Monoclinic Ge2Pb7C3 from first principles

This crystal was derived from Ge2Si7C3 (Cm; itself made from Si by substitution) by replacing Si by Pb.

VASP relaxed the cell in r2SCAN, with PBE PAW potentials (C, Ge_d, Pb_d), a 520 eV cutoff, Gaussian smearing of 0.1 eV. A copy was also relaxed with PBEsol (GPAW) and the machine-learned potential PET-MAD-S 1.6.

Computing times, on virtual CPUs of a shared Intel Xeon server
Method | k-points | One run
r2SCAN (VASP) | 9×9×4 | not given
r2SCAN (GPAW) | 9×9×4 | 36 min on 8 CPUs
PBEsol (GPAW) | 9×9×4 | 9.2 min on 8 CPUs
r2SCAN+rVV10 (VASP) | 9×9×4 | not given
PET-MAD-S 1.6 | n/a | under 1 s on 1 CPU
One run is the wall time to compute the 12-atom cell from scratch, at fixed geometry with those k-points, plus any analysis of its bands, orbitals and charges, which differs between methods.

An atom moved by 1.0 Å as the cell relaxed, so its bonds may not be those that it was built with. The cell's proportions changed by 50% as it relaxed. The formation energy's elemental references include diamond-cubic C. The density of states is a broadened average over interpolated bands, and can be 20% or more from the value at the Fermi level itself.

The crystal is monoclinic (Cm). Its primitive cell in POSCAR format:
Ge2Pb7C3
1.0
0 -3.4827 0
-10.2485 1.7414 0.147
3.7322 0 -8.3398
C Pb Ge
3 7 2
Direct
0.1632 0.3264 0.2068
0.7289 0.4578 0.9314
0.7594 0.5189 0.5331
0.2533 0.5066 0.1115
0.8138 0.6275 0.8228
0.4759 0.9517 0.3012
0.8573 0.7146 0.455
0.5852 0.1703 0.135
0.4517 0.9034 0.792
0.6094 0.2188 0.7682
0.0951 0.1901 0.4983
0.2069 0.4138 0.4447

Method | Formation energy (eV/atom) | Volume per atom (Å³) | Bulk modulus (GPa) | Density of states within 0.4 eV of E_F (states/eV per atom)
r2SCAN | 0.711 | 24.65 | n/a | 0.34
PBEsol | 0.753 | 23.63 | n/a | 0.36
PET-MAD-S 1.6 | 0.733 | 24.87 | 37 | n/a

It has no band gap in r2SCAN.

At 0 K, PET-MAD-S 1.6 finds a vibration that is very soft or unstable. In r2SCAN it is unstable against its elements.